Relaxed structures: MnFeNi6

In MnFeNi6, every Ni atom was replaced by Pd or Pt. Each began in the structure of MnFeNi6, and the atoms and the lattice relaxed within its symmetry.

MnFePd6 (Fm-3m), held on the lattice of MnFeNi6, spin-polarized, relaxed in PBEsol (VASP):
{"group": "Fm-3m", "cell": {"a": 7.0}, "sites": [["Fe", "4b", 0, 0, 0.5], ["Mn", "4a", 0, 0, 0], ["Pd", "24d", 0, 0.25, 0.25]]}
